TaTi3Sb2P2 (P3m1)

TaTi3Sb2P2 was derived from ZrTi3Sb2P2 (P3m1) by replacing Zr by Ta.

How was it computed?
Our DFT code relaxed the cell in r2SCAN, with our DFT code's soft PAW datasets, plane waves to 500 eV, Gaussian smearing of 0.1 eV. A copy was also relaxed with the hybrid HSE06 (our DFT code), PBEsol (our DFT code) and the machine-learned potential PET-OMat-S.

Computing times, on virtual CPUs of a shared Intel Xeon server
Method | k-points | One run
r2SCAN (our DFT code) | 12×12×3 | 2.5 min on 1 CPU
PBEsol (our DFT code) | 12×12×3 | 2.1 min on 1 CPU
r2SCAN+SOC (our DFT code) | 12×12×3 | 4.1 min on 2 CPUs
MS-B86bl (VASP) | 12×12×3 | not given
HSE06 (our DFT code) | 10×10×3 | 2.7 min on 6 CPUs
PET-OMat-S | n/a | 1.1 s on 1 CPU
One run is the wall time to compute the 8-atom cell from scratch, at fixed geometry with those k-points, plus any analysis of its bands, orbitals and charges, which differs between methods.

The formation energy's elemental references include orthorhombic P. HSE06 tends to make a metal's bands too wide and its moments too large, so a GGA is often nearer to measurement. The density of states is a broadened average over interpolated bands, and can be 20% or more from the value at the Fermi level itself.

Where are the atoms?
The crystal is trigonal (P3m1). Its primitive cell in extended XYZ format, in Å:
8
Lattice="3.6582 0 0 -1.8291 3.1681 0 0 0 12.5171" pbc="T T T"
P 1.829 1.056 4.999
P 1.829 1.056 11.194
Ti 0 0 3.759
Ti 0 2.112 6.245
Ti 0 2.112 9.996
Ta 0 0 12.476
Sb 0 0 8.113
Sb 0 2.112 1.882

What does the calculation predict?
Property | r2SCAN | HSE06 | PBEsol | PET-OMat-S
Formation energy (eV/atom) | −0.883 | −0.900 | −0.867 | −0.764
Volume per atom (Å³) | 18.13 | 17.78 | 17.63 | 18.32
Bulk modulus (GPa) | n/a | n/a | 134 | 119
Density of states at E_F (states/eV per atom) | 0.39 | 0.31 | 0.40 | n/a
Shear modulus (GPa) | n/a | n/a | 81 | 67
Debye temperature from elasticity (K) | n/a | n/a | 420 | 385
Highest phonon at Γ (cm⁻¹) | 415 | n/a | 431 | 411

It has no band gap in r2SCAN, and the states at the Fermi level are mainly Ti d. It has none in HSE06 either.

What is known of its stability?
At 0 K, r2SCAN finds no imaginary vibration at the zone centre, though PET-OMat-S finds it unstable, with imaginary vibration in a supercell of 32 atoms (down to 27i cm⁻¹).